Relaxed structures from a DFT study of As on O's site in Y3Al5O12 (Ia-3d)

They can include metastable forms and reference structures, such as a clean host or a free molecule. Learned potentials proposed many of the starting structures, and made any amorphous part.

A periodic cell (Al20AsO47Y12, charge -1), relaxed in r2SCAN:
80
Lattice="6.0052 6.0052 -6.0052 6.0052 6.0052 6.0052 6.0052 -6.0052 -6.0052" pbc="T T T"
Al 11.997 -0.009 -11.974
O 11.636 0.635 -10.239
Al 10.49 0.028 -9.05
Al 9.039 2.971 -8.991
O 13.232 2.414 -8.676
O 9.358 1.221 -8.424
Al 12.029 3.014 -7.539
O 8.406 3.359 -7.198
O 7.758 -0.36 -6.634
O 11.274 1.822 -6.514
O 6.611 -4.237 -6.403
O 12.638 4.223 -6.391
Al 11.896 -0.049 -6.214
Al 8.954 -1.51 -6.041
Y 8.995 1.486 -5.999
Al 8.998 4.495 -5.992
Y 15.029 4.502 -6.011
O 6.58 1.777 -5.628
O 10.176 -0.392 -5.489
O 7.805 5.647 -5.403
O 13.797 6.386 -5.408
O 8.389 -2.631 -4.807
O 14.674 2.757 -4.79
O 9.551 3.369 -4.77
Y 6.01 -3.002 -4.534
Al 5.984 2.984 -4.49
Y 11.8 3.244 -4.53
As 12.723 0.826 -4.298
O 6.398 -0.602 -4.238
O 11.636 5.506 -4.206
O 8.645 1.204 -3.61
O 15.364 4.831 -3.583
O 9.378 7.235 -3.618
O 7.217 3.59 -3.377
O 13.21 8.415 -3.365
O 4.816 2.366 -3.333
Al 9.001 -3.001 -2.999
Y 4.548 -0.015 -3.023
Al 7.528 -0.016 -3.016
Y 10.532 0.018 -2.952
Al 3.015 3.014 -2.998
Al 8.981 2.999 -2.973
Y 7.518 5.992 -3.046
Al 10.489 6.039 -2.972
Y 13.509 6.011 -2.999
O 4.835 -2.401 -2.676
O 13.212 3.633 -2.659
O 10.716 2.45 -2.583
O 8.641 -1.226 -2.402
O 9.387 4.782 -2.433
O 2.793 1.146 -2.19
O 5.608 5.351 -1.888
O 6.396 0.586 -1.795
O 11.626 6.615 -1.77
Y 6.011 2.96 -1.52
Al 12.011 2.985 -1.53
Y 11.959 8.975 -1.483
O 8.373 2.632 -1.209
O 3.593 3.381 -1.225
O 9.591 8.617 -1.227
O 7.844 6.349 -0.87
O 4.26 -0.433 -0.552
O 10.231 0.382 -0.596
O 11.412 4.208 -0.379
Al 6.027 0.022 -0.013
Y 3.058 1.507 0.033
Al 9.007 1.508 -0.007
Y 8.946 4.523 0.022
Al 11.983 5.992 -0.009
Al 8.918 7.486 0.029
O 6.598 4.17 0.279
O 5.402 1.791 0.356
O 11.381 10.22 0.429
O 10.186 6.343 0.604
O 9.604 2.631 1.207
Al 6.007 3.023 1.491
O 8.738 4.705 2.528
O 4.783 3.607 2.622
Al 7.681 5.832 3.37
O 6.364 5.268 4.365

A periodic cell (Al20AsO47Y12, charge +1), relaxed in r2SCAN:
80
Lattice="6.0052 6.0052 -6.0052 6.0052 6.0052 6.0052 6.0052 -6.0052 -6.0052" pbc="T T T"
O 11.619 0.605 -10.256
Al 10.471 -0.035 -9.089
Al 9.052 2.957 -9.011
O 13.251 2.424 -8.666
O 9.362 1.179 -8.448
Al 12.044 3.028 -7.538
O 8.402 3.379 -7.223
O 7.812 -0.356 -6.611
O 11.309 1.847 -6.474
O 6.6 -4.246 -6.407
O 12.662 4.23 -6.372
Al 11.971 0.008 -6.235
Al 9.028 -1.471 -5.984
Al 6.016 -0.024 -6.013
Y 8.994 1.5 -6.012
Al 8.994 4.503 -6.002
Y 15.011 4.513 -6
Al 17.989 6.002 -5.986
O 6.595 1.779 -5.631
O 10.273 -0.333 -5.397
O 7.795 5.655 -5.44
O 13.798 6.374 -5.395
O 8.423 -2.607 -4.786
O 9.513 3.377 -4.769
O 14.254 2.309 -4.732
Y 6.018 -3.007 -4.538
Al 5.98 2.989 -4.505
Y 11.709 3.295 -4.524
As 12.892 0.981 -4.281
O 6.405 -0.608 -4.234
O 11.624 5.511 -4.207
O 15.334 4.726 -3.663
O 8.639 1.209 -3.613
O 9.377 7.243 -3.586
O 4.741 2.393 -3.398
O 7.192 3.591 -3.371
O 13.223 8.414 -3.376
Y 7.508 5.983 -3.078
Al 9.008 -2.981 -3.008
Y 4.567 -0.023 -3.036
Al 7.52 -0.002 -3.013
Al 8.952 2.995 -2.966
Al 10.488 6.039 -2.961
Y 13.494 6.01 -2.987
Y 10.493 0.036 -2.949
Al 2.989 2.978 -2.909
O 4.837 -2.41 -2.674
O 13.203 3.617 -2.669
O 10.703 2.425 -2.592
O 8.665 -1.192 -2.388
O 9.382 4.779 -2.429
O 2.807 1.167 -2.17
O 5.596 5.368 -1.883
O 6.384 0.606 -1.801
O 11.634 6.618 -1.764
Y 5.985 2.994 -1.519
Al 12.001 2.976 -1.529
Y 11.992 8.981 -1.496
O 8.353 2.63 -1.202
O 3.615 3.413 -1.197
O 9.602 8.667 -1.181
O 7.83 6.348 -0.855
O 4.266 -0.434 -0.552
O 10.193 0.349 -0.612
O 11.426 4.208 -0.384
Al 9.022 7.417 -0.114
Al 6.029 0.044 -0.018
Al 8.992 1.502 -0.007
Y 8.979 4.487 0.009
Y 3.075 1.523 0.071
O 6.595 4.236 0.318
O 5.412 1.81 0.354
O 11.376 10.219 0.397
O 10.212 6.33 0.583
O 9.616 2.623 1.195
Al 6.016 3.035 1.494
O 8.743 4.714 2.515
O 4.792 3.627 2.632
Al 7.742 5.816 3.435
O 6.328 5.308 4.287

A periodic cell (Al20AsO47Y12, charge +3), relaxed in r2SCAN:
80
Lattice="6.0052 6.0052 -6.0052 6.0052 6.0052 6.0052 6.0052 -6.0052 -6.0052" pbc="T T T"
O 11.643 0.604 -10.245
Al 10.461 0.02 -9.079
O 13.198 2.415 -8.674
O 9.377 1.243 -8.392
Al 12.003 3.008 -7.522
O 8.438 3.566 -7.179
O 7.809 -0.339 -6.635
O 6.592 -4.246 -6.363
O 12.572 4.265 -6.415
Al 11.924 -0.04 -6.264
O 11.467 1.777 -6.318
Al 9.01 -1.468 -6.02
Y 8.961 1.513 -5.992
Y 14.955 4.527 -6.042
Al 17.857 6.02 -5.988
Al 9.211 4.517 -5.848
O 6.617 1.8 -5.656
O 7.825 5.63 -5.749
O 10.27 -0.335 -5.429
O 13.753 6.412 -5.399
O 8.393 -2.578 -4.797
O 14.303 2.637 -4.772
O 9.665 3.327 -4.736
Y 5.995 -2.98 -4.532
Al 5.971 2.996 -4.515
Y 11.972 3.173 -4.494
O 11.575 5.431 -4.278
O 6.384 -0.607 -4.245
O 15.32 4.834 -3.653
O 9.323 7.199 -3.659
O 8.649 1.202 -3.642
O 4.714 2.392 -3.381
O 7.217 3.615 -3.423
O 13.211 8.441 -3.314
Y 4.557 0.039 -3.111
Al 8.961 -2.979 -3.013
Al 7.518 0 -3.028
Y 10.53 -0.022 -3.016
Al 8.997 2.953 -3
Al 14.995 3.128 -3.003
Y 7.48 6.015 -3.019
Al 10.484 6.021 -3.021
Y 13.477 6.064 -3.026
Al 15.022 8.964 -3.02
O 10.832 2.324 -2.672
O 4.761 -2.395 -2.647
O 13.215 3.63 -2.637
O 8.653 -1.195 -2.396
O 2.45 1.044 -2.373
O 9.372 4.775 -2.447
O 5.566 5.34 -1.896
O 6.364 0.644 -1.844
O 11.627 6.603 -1.827
Al 1.885 -0.691 -1.687
Y 6.009 2.991 -1.534
Al 12.023 2.951 -1.518
Y 11.821 8.919 -1.482
O 8.377 2.646 -1.247
O 3.572 3.365 -1.233
O 9.54 8.618 -1.214
O 7.74 6.378 -0.78
O 4.208 -0.303 -0.664
O 10.145 0.4 -0.593
O 11.415 4.199 -0.417
Y 9.075 4.522 -0.151
Al 6.016 0.063 -0.054
Al 8.952 1.54 0.002
Al 12.038 5.986 -0.045
Al 8.966 7.46 0.005
Y 3.036 1.6 0.082
O 5.425 1.85 0.351
O 6.627 4.325 0.397
O 11.312 10.214 0.408
O 10.289 6.368 0.5
O 9.546 2.711 1.199
Al 6.024 3.057 1.513
As 7.674 6.45 1.979
O 4.742 3.585 2.605
O 8.501 4.808 2.682
O 6.175 5.272 4.294

A periodic cell (Al20AsO47Y12, atomic moments summing to 0.7 μB), relaxed in r2SCAN:
80
Lattice="6.0052 6.0052 -6.0052 6.0052 6.0052 6.0052 6.0052 -6.0052 -6.0052" pbc="T T T"
Al 11.988 -0.013 -11.973
O 11.632 0.623 -10.244
Al 10.483 -0.002 -9.07
Al 9.047 2.964 -9.006
O 13.245 2.417 -8.67
O 9.364 1.202 -8.435
Al 12.035 3.021 -7.541
O 8.413 3.378 -7.214
O 7.785 -0.36 -6.625
O 11.297 1.835 -6.491
O 6.607 -4.246 -6.406
O 12.638 4.235 -6.39
Al 11.938 -0.024 -6.222
Al 8.991 -1.496 -6.024
Y 8.998 1.492 -6.007
Al 8.998 4.501 -5.991
Y 15.005 4.483 -5.979
O 6.595 1.777 -5.628
O 10.222 -0.368 -5.459
O 7.798 5.648 -5.41
O 13.796 6.377 -5.401
O 8.408 -2.62 -4.8
O 14.493 2.597 -4.787
O 9.539 3.373 -4.766
Y 6.016 -3.006 -4.539
Al 5.989 2.983 -4.494
Y 11.77 3.273 -4.529
O 6.402 -0.606 -4.236
As 12.693 0.858 -4.237
O 11.63 5.509 -4.208
O 8.643 1.204 -3.61
O 15.355 4.784 -3.625
O 9.381 7.241 -3.605
O 4.786 2.374 -3.363
O 7.209 3.591 -3.372
O 13.217 8.418 -3.375
Y 7.517 5.997 -3.053
Al 9.011 -2.988 -3.012
Y 4.555 -0.013 -3.033
Al 7.521 -0.009 -3.013
Al 2.994 2.986 -2.988
Al 8.967 2.998 -2.968
Al 10.49 6.041 -2.969
Y 13.504 6.01 -2.992
Y 10.499 0.019 -2.925
O 4.836 -2.405 -2.68
O 13.203 3.631 -2.664
O 10.704 2.445 -2.58
O 8.647 -1.212 -2.39
O 9.379 4.79 -2.421
O 2.789 1.151 -2.197
O 5.61 5.364 -1.887
O 6.388 0.599 -1.799
O 11.632 6.613 -1.768
Y 5.993 2.978 -1.523
Al 12.008 2.979 -1.529
Y 11.984 8.972 -1.489
O 8.364 2.627 -1.205
O 3.597 3.389 -1.226
O 9.621 8.644 -1.226
O 7.832 6.371 -0.818
O 4.258 -0.427 -0.556
O 10.211 0.356 -0.599
O 11.42 4.207 -0.379
Al 9.002 7.474 -0.05
Al 6.025 0.036 -0.017
Y 3.06 1.513 0.043
Al 8.999 1.499 -0.007
Y 8.967 4.503 0.008
Al 12.007 5.986 -0.008
O 6.601 4.202 0.287
O 5.405 1.804 0.352
O 11.371 10.211 0.421
O 10.206 6.34 0.589
O 9.612 2.624 1.198
Al 6.014 3.034 1.486
O 8.74 4.712 2.506
O 4.793 3.627 2.621
Al 7.708 5.803 3.412
O 6.348 5.272 4.349

A periodic cell (Al20AsO47Y12, charge +2, atomic moments summing to 0.7 μB), relaxed in r2SCAN:
80
Lattice="6.0052 6.0052 -6.0052 6.0052 6.0052 6.0052 6.0052 -6.0052 -6.0052" pbc="T T T"
O 11.617 0.605 -10.259
Al 10.46 -0.027 -9.1
Al 9.057 2.958 -9.022
O 13.248 2.394 -8.655
O 9.357 1.185 -8.44
Al 12.043 3.021 -7.538
O 8.395 3.431 -7.239
O 7.802 -0.361 -6.627
O 11.306 1.842 -6.455
O 6.601 -4.249 -6.407
O 12.666 4.224 -6.375
Al 11.884 0.014 -6.261
Al 9.009 -1.472 -5.981
Al 6.021 -0.029 -6.022
Y 8.957 1.515 -6.017
Al 8.998 4.517 -5.988
Y 15.007 4.521 -5.995
Al 17.98 6.009 -5.991
O 6.599 1.786 -5.637
O 10.245 -0.316 -5.396
O 7.789 5.661 -5.438
O 13.794 6.375 -5.39
O 8.415 -2.609 -4.779
O 9.509 3.381 -4.764
Y 11.7 3.311 -4.55
Y 6.019 -3.011 -4.539
Al 5.986 2.998 -4.506
O 6.407 -0.611 -4.243
O 11.616 5.498 -4.213
O 15.327 4.724 -3.658
O 8.633 1.209 -3.614
O 9.371 7.236 -3.577
O 4.75 2.399 -3.389
O 7.195 3.599 -3.368
O 13.224 8.425 -3.377
Y 7.499 5.984 -3.078
Al 8.997 -2.989 -3.008
Y 4.583 -0.018 -3.042
Al 7.511 0 -3.016
Y 10.456 -0.013 -2.961
Al 8.95 2.984 -2.972
Al 10.488 6.033 -2.963
Y 13.49 6.019 -2.999
Al 3.013 2.987 -2.888
O 4.837 -2.41 -2.671
O 13.203 3.559 -2.702
O 10.752 2.375 -2.646
O 8.646 -1.2 -2.388
O 9.376 4.781 -2.407
O 2.809 1.16 -2.157
O 5.589 5.369 -1.897
O 6.384 0.611 -1.802
O 11.632 6.623 -1.771
Y 5.994 3.001 -1.515
Al 12.006 2.963 -1.533
Y 11.991 8.983 -1.5
O 8.366 2.632 -1.204
O 3.622 3.417 -1.185
O 9.608 8.675 -1.189
O 7.781 6.37 -0.715
O 10.184 0.345 -0.618
O 4.271 -0.429 -0.547
O 11.423 4.198 -0.402
Al 9.073 7.423 -0.126
Al 6.032 0.054 -0.023
Al 8.989 1.497 -0.006
Y 9.005 4.468 0.004
Y 3.08 1.525 0.084
O 5.425 1.825 0.358
O 6.567 4.305 0.362
O 11.378 10.222 0.386
O 10.232 6.324 0.571
O 9.622 2.617 1.193
O 8.286 8.284 1.281
Al 6.012 3.05 1.501
As 7.003 6.984 1.732
O 8.753 4.72 2.475
O 4.778 3.63 2.632
Al 7.795 5.759 3.497
O 6.311 5.337 4.257

A periodic cell (Al20AsO47Y12, charge +5), relaxed in r2SCAN:
80
Lattice="6.0052 6.0052 -6.0052 6.0052 6.0052 6.0052 6.0052 -6.0052 -6.0052" pbc="T T T"
O 11.648 0.585 -10.264
Al 10.47 -0.029 -9.109
Al 9.069 2.848 -9.031
Al 9.043 -2.867 -8.919
O 13.196 2.385 -8.648
O 9.379 1.175 -8.395
Al 11.998 2.997 -7.515
O 8.466 3.627 -7.306
O 7.8 -0.35 -6.642
O 6.591 -4.226 -6.363
O 12.609 4.236 -6.387
Al 11.894 -0.067 -6.261
O 11.46 1.77 -6.3
Y 14.997 4.57 -6.063
Al 9 -1.463 -5.992
Y 8.959 1.492 -5.985
Al 9.212 4.514 -5.87
O 7.833 5.62 -5.775
O 6.609 1.807 -5.673
O 10.254 -0.323 -5.397
O 13.768 6.397 -5.385
O 8.381 -2.578 -4.776
O 9.627 3.323 -4.754
Y 6.008 -2.981 -4.532
Al 5.977 3.019 -4.532
Y 11.87 3.222 -4.512
O 11.546 5.437 -4.286
O 6.388 -0.598 -4.247
O 15.32 4.768 -3.702
O 8.636 1.207 -3.645
O 9.306 7.205 -3.627
O 4.725 2.405 -3.376
O 7.212 3.622 -3.421
O 13.252 8.486 -3.331
Y 4.618 0.057 -3.108
Al 8.948 -2.98 -3.01
Al 7.517 0.004 -3.026
Y 10.453 -0.049 -3.006
Al 8.972 2.955 -2.999
Y 7.468 5.993 -3.013
Al 10.468 6.021 -3.014
Y 13.469 6.04 -3.027
O 4.743 -2.396 -2.655
O 10.839 2.314 -2.688
O 13.226 3.59 -2.696
O 8.633 -1.2 -2.386
O 9.362 4.773 -2.434
O 2.418 1.13 -2.291
O 5.575 5.342 -1.899
O 6.382 0.634 -1.826
O 11.612 6.622 -1.824
Al 1.967 -0.664 -1.701
Y 6.028 2.991 -1.513
Al 12.021 2.965 -1.524
Y 11.865 8.95 -1.513
O 8.382 2.63 -1.244
O 3.592 3.38 -1.192
O 9.544 8.662 -1.198
O 4.187 -0.315 -0.725
O 10.155 0.389 -0.618
O 7.74 6.335 -0.595
O 11.413 4.21 -0.425
Al 6.03 0.065 -0.05
Y 9.063 4.475 -0.126
Al 9.042 7.422 -0.121
Al 11.886 0.044 -0.014
Al 8.958 1.526 0.001
Al 12.029 5.984 -0.046
Y 3.066 1.601 0.127
O 11.357 10.236 0.343
O 5.423 1.82 0.367
O 6.567 4.305 0.381
O 10.24 6.34 0.552
O 9.557 2.693 1.207
O 8.316 8.173 1.377
Al 6.015 3.052 1.51
As 7.51 6.715 2.224
O 8.461 5.169 2.408
O 4.737 3.577 2.617
O 6.259 5.381 4.166

A periodic cell (Al20AsO47Y12, charge +4, atomic moments summing to 0.7 μB), relaxed in r2SCAN:
80
Lattice="6.0052 6.0052 -6.0052 6.0052 6.0052 6.0052 6.0052 -6.0052 -6.0052" pbc="T T T"
O 11.644 0.605 -10.257
Al 10.463 0.013 -9.093
Al 9.007 -2.87 -8.996
O 13.201 2.402 -8.664
O 9.376 1.232 -8.398
Al 12.004 3.001 -7.518
O 8.448 3.581 -7.207
O 7.799 -0.336 -6.633
O 6.605 -4.24 -6.369
O 12.577 4.258 -6.403
Al 11.911 -0.052 -6.27
O 11.486 1.77 -6.301
Al 9.002 -1.463 -6.017
Y 8.96 1.507 -5.995
Y 14.964 4.538 -6.036
Al 9.22 4.517 -5.842
O 6.594 1.796 -5.66
O 7.833 5.63 -5.747
O 10.265 -0.33 -5.422
O 13.757 6.405 -5.388
O 8.387 -2.569 -4.788
O 14.308 2.499 -4.741
O 9.664 3.317 -4.743
Y 6 -2.984 -4.535
Al 5.969 3.005 -4.519
Y 11.948 3.195 -4.492
O 11.558 5.438 -4.283
O 6.378 -0.601 -4.243
O 8.643 1.201 -3.65
O 15.318 4.821 -3.674
O 9.316 7.204 -3.647
O 4.719 2.398 -3.374
O 7.218 3.615 -3.427
O 13.217 8.455 -3.318
Y 4.601 0.035 -3.075
Al 8.958 -2.974 -3.017
Al 7.517 0.005 -3.029
Y 10.484 -0.037 -3.001
Al 8.992 2.947 -3.008
Y 7.475 6.002 -3.027
Al 10.475 6.023 -3.017
Y 13.468 6.061 -3.013
Al 15.034 8.95 -3.033
O 10.845 2.309 -2.678
O 13.219 3.626 -2.655
O 4.759 -2.395 -2.647
O 9.369 4.768 -2.453
O 8.639 -1.195 -2.391
O 2.445 1.055 -2.397
O 5.572 5.342 -1.903
O 6.377 0.641 -1.831
O 11.601 6.608 -1.807
Al 1.925 -0.694 -1.671
Y 6.01 2.989 -1.533
Al 12.026 2.959 -1.519
Y 11.836 8.936 -1.495
O 8.379 2.632 -1.254
O 3.568 3.366 -1.225
O 9.553 8.65 -1.226
O 4.191 -0.302 -0.693
O 7.755 6.359 -0.71
O 10.146 0.388 -0.604
O 11.409 4.208 -0.417
Y 9.084 4.493 -0.171
Al 8.994 7.476 -0.07
Al 11.862 0.028 0.002
Al 6.024 0.069 -0.047
Al 8.952 1.528 0
Al 12.023 5.99 -0.033
Y 3.047 1.609 0.11
O 5.424 1.844 0.354
O 6.611 4.329 0.397
O 11.33 10.225 0.384
O 10.213 6.359 0.57
O 9.552 2.703 1.192
Al 6.018 3.059 1.509
As 7.633 6.485 2.06
O 4.74 3.594 2.604
O 8.51 4.869 2.623
O 6.214 5.315 4.244

A periodic cell (Al20AsO47Y12, charge +5), relaxed in r2SCAN:
80
Lattice="6.0052 6.0052 -6.0052 6.0052 6.0052 6.0052 6.0052 -6.0052 -6.0052" pbc="T T T"
O 11.593 0.581 -10.291
Al 10.466 -0.028 -9.083
Al 9.055 2.837 -9.026
Al 9.025 -2.896 -8.918
O 13.186 2.318 -8.627
O 9.368 1.171 -8.369
Al 11.986 2.967 -7.507
O 8.435 3.652 -7.335
O 7.787 -0.363 -6.631
O 6.572 -4.245 -6.374
O 12.593 4.217 -6.382
O 11.42 1.76 -6.288
Al 11.855 -0.079 -6.227
Al 8.977 -1.481 -5.982
Y 8.945 1.482 -5.969
Y 14.974 4.553 -6.049
Al 9.181 4.509 -5.905
O 6.612 1.801 -5.676
O 7.81 5.62 -5.737
O 10.227 -0.339 -5.389
O 13.757 6.377 -5.372
O 8.36 -2.606 -4.775
O 9.596 3.343 -4.754
Y 6.001 -2.996 -4.528
Al 5.965 2.994 -4.528
Y 11.848 3.221 -4.499
O 11.535 5.425 -4.264
O 6.387 -0.616 -4.237
O 15.323 4.764 -3.667
O 8.629 1.194 -3.633
O 9.299 7.19 -3.647
O 4.735 2.387 -3.361
O 7.205 3.604 -3.429
O 13.24 8.467 -3.337
Y 7.456 5.939 -3.2
Y 4.616 0.041 -3.079
Al 8.936 -3.01 -3.009
Y 10.443 -0.064 -2.996
Al 7.513 -0.015 -3.016
Al 8.963 2.946 -2.985
Al 10.451 6.018 -2.994
Y 13.459 6.019 -3.012
O 4.739 -2.415 -2.652
O 10.8 2.337 -2.679
O 13.205 3.59 -2.681
O 8.621 -1.23 -2.385
O 9.305 4.809 -2.384
O 2.441 1.105 -2.345
O 5.652 5.392 -1.903
Al 1.925 -0.634 -1.777
O 6.386 0.617 -1.812
O 11.601 6.612 -1.81
Y 6.025 2.975 -1.511
Al 12.002 2.957 -1.52
Y 11.866 8.949 -1.516
O 8.366 2.629 -1.231
O 3.59 3.384 -1.19
O 9.539 8.636 -1.208
O 4.187 -0.325 -0.718
O 10.122 0.376 -0.632
O 11.397 4.198 -0.41
Y 9.053 4.461 -0.085
O 7.713 6.375 -0.147
Al 9.108 7.46 -0.05
Al 6.018 0.046 -0.039
Al 11.847 0.029 -0.036
Al 8.938 1.512 0.006
Al 12.029 5.971 -0.034
Y 3.065 1.587 0.1
O 5.407 1.795 0.364
O 6.519 4.267 0.365
O 11.328 10.213 0.36
O 10.27 6.336 0.577
O 9.546 2.675 1.213
O 8.364 8.279 1.397
Al 5.994 3.022 1.508
As 7.536 6.708 2.046
O 8.441 5.141 2.363
O 4.724 3.558 2.617
O 6.216 5.35 4.199

A periodic cell (Al20AsO47Y12, charge +4, atomic moments summing to 0.7 μB), relaxed in r2SCAN:
80
Lattice="6.0052 6.0052 -6.0052 6.0052 6.0052 6.0052 6.0052 -6.0052 -6.0052" pbc="T T T"
O 11.646 0.599 -10.259
Al 10.459 0.009 -9.099
Al 9.01 -2.876 -8.967
O 13.207 2.398 -8.659
O 9.373 1.229 -8.404
Al 12.012 2.997 -7.512
O 8.436 3.573 -7.205
O 7.8 -0.338 -6.635
O 6.603 -4.237 -6.37
O 12.593 4.251 -6.396
Al 11.907 -0.054 -6.269
O 11.482 1.77 -6.297
Al 9.002 -1.461 -6.009
Y 8.954 1.508 -5.996
Y 14.971 4.543 -6.038
Al 9.204 4.516 -5.85
O 7.826 5.633 -5.762
O 6.594 1.796 -5.658
O 10.263 -0.326 -5.417
O 13.761 6.404 -5.39
O 8.385 -2.574 -4.787
O 14.285 2.428 -4.726
O 9.653 3.324 -4.742
Y 6 -2.986 -4.532
Al 5.967 3.006 -4.519
Y 11.926 3.206 -4.488
O 11.561 5.441 -4.278
O 6.381 -0.6 -4.246
O 15.314 4.805 -3.676
O 8.641 1.207 -3.646
O 9.317 7.203 -3.645
O 4.716 2.401 -3.375
O 7.215 3.617 -3.423
O 13.217 8.457 -3.325
Y 4.601 0.025 -3.079
Al 8.959 -2.972 -3.02
Al 7.516 0.006 -3.029
Y 10.483 -0.034 -3.003
Al 8.99 2.955 -2.999
Y 7.478 5.998 -3.027
Al 10.473 6.02 -3.014
Y 13.466 6.063 -3.017
Al 15.037 8.959 -3.033
O 10.831 2.321 -2.669
O 13.218 3.619 -2.655
O 4.771 -2.404 -2.641
O 8.639 -1.193 -2.392
O 2.463 1.073 -2.402
O 9.366 4.772 -2.439
O 5.567 5.346 -1.905
O 6.379 0.638 -1.828
O 11.601 6.613 -1.808
Al 1.928 -0.702 -1.708
Y 6.011 2.987 -1.53
Al 12.02 2.963 -1.514
Y 11.848 8.938 -1.498
O 8.374 2.636 -1.246
O 3.571 3.368 -1.213
O 9.555 8.66 -1.224
O 4.195 -0.311 -0.691
O 7.751 6.36 -0.711
O 10.147 0.384 -0.607
O 11.407 4.21 -0.412
Y 9.069 4.491 -0.138
Al 9.009 7.464 -0.1
Al 11.874 0.028 -0.005
Al 6.023 0.064 -0.046
Al 8.956 1.528 0
Al 12.023 5.988 -0.036
Y 3.05 1.597 0.112
O 5.422 1.838 0.354
O 6.602 4.324 0.388
O 11.333 10.225 0.377
O 10.218 6.36 0.56
O 9.561 2.694 1.195
Al 6.016 3.058 1.506
As 7.636 6.595 2.04
O 4.74 3.593 2.604
O 8.548 4.861 2.626
O 6.217 5.323 4.228

A periodic cell (Al20AsO47Y12, charge +2, atomic moments summing to 0.7 μB), relaxed in r2SCAN:
80
Lattice="6.0052 6.0052 -6.0052 6.0052 6.0052 6.0052 6.0052 -6.0052 -6.0052" pbc="T T T"
O 11.612 0.62 -10.24
Al 10.457 0.021 -9.058
Al 8.995 -2.929 -8.986
O 13.188 2.439 -8.692
O 9.373 1.26 -8.381
Al 12 3.024 -7.53
O 8.408 3.626 -7.225
O 7.8 -0.339 -6.626
O 12.604 4.256 -6.415
O 6.557 -4.242 -6.35
O 11.488 1.782 -6.331
Al 9.012 -1.467 -6.017
Y 8.978 1.506 -6.006
Y 14.965 4.525 -6.033
Al 17.855 6.029 -5.975
Al 9.162 4.511 -5.856
O 6.617 1.807 -5.665
O 7.808 5.643 -5.688
O 10.265 -0.326 -5.442
O 13.76 6.411 -5.389
O 8.393 -2.58 -4.8
O 14.334 2.694 -4.793
O 9.655 3.309 -4.762
Y 5.988 -2.967 -4.535
Al 5.97 2.995 -4.518
Y 11.99 3.179 -4.495
O 6.371 -0.599 -4.248
O 11.624 5.417 -4.225
O 8.645 1.193 -3.65
O 15.318 4.828 -3.616
O 9.341 7.204 -3.633
O 4.728 2.392 -3.388
O 7.222 3.6 -3.43
O 13.204 8.432 -3.319
Y 4.508 0.062 -3.087
Y 7.486 5.997 -3.079
Al 8.963 -2.985 -3.013
Al 7.511 -0.008 -3.03
Y 10.537 -0.021 -3.022
Al 9.006 2.944 -3.012
Al 10.489 6.015 -3.006
Y 13.482 6.047 -3
O 10.83 2.325 -2.685
O 4.74 -2.375 -2.647
O 13.227 3.596 -2.618
O 9.385 4.748 -2.475
O 8.656 -1.197 -2.403
O 2.678 1.059 -2.097
O 5.585 5.349 -1.903
Al 1.877 -0.565 -1.753
O 6.359 0.629 -1.839
O 11.618 6.609 -1.802
Al 12.012 2.944 -1.516
Y 6.009 2.977 -1.539
Y 11.829 8.943 -1.486
O 8.391 2.631 -1.261
O 3.617 3.404 -1.222
O 9.547 8.626 -1.213
O 7.787 6.375 -0.904
O 4.271 -0.37 -0.555
O 10.145 0.405 -0.592
O 11.401 4.208 -0.426
Al 5.957 5.951 -0.253
Y 9.049 4.534 -0.169
Al 6.023 0.039 -0.034
Al 8.953 1.54 0.004
Al 12.016 5.994 -0.03
Al 8.924 7.466 0.008
Y 3.085 1.591 0.071
O 6.624 4.231 0.311
O 5.429 1.816 0.356
O 11.313 10.221 0.419
O 10.246 6.371 0.537
O 9.532 2.722 1.198
Al 6.025 3.034 1.496
As 7.438 6.371 1.842
O 4.755 3.591 2.591
O 8.447 4.844 2.605
Al 8.996 2.982 2.982
O 6.17 5.282 4.319
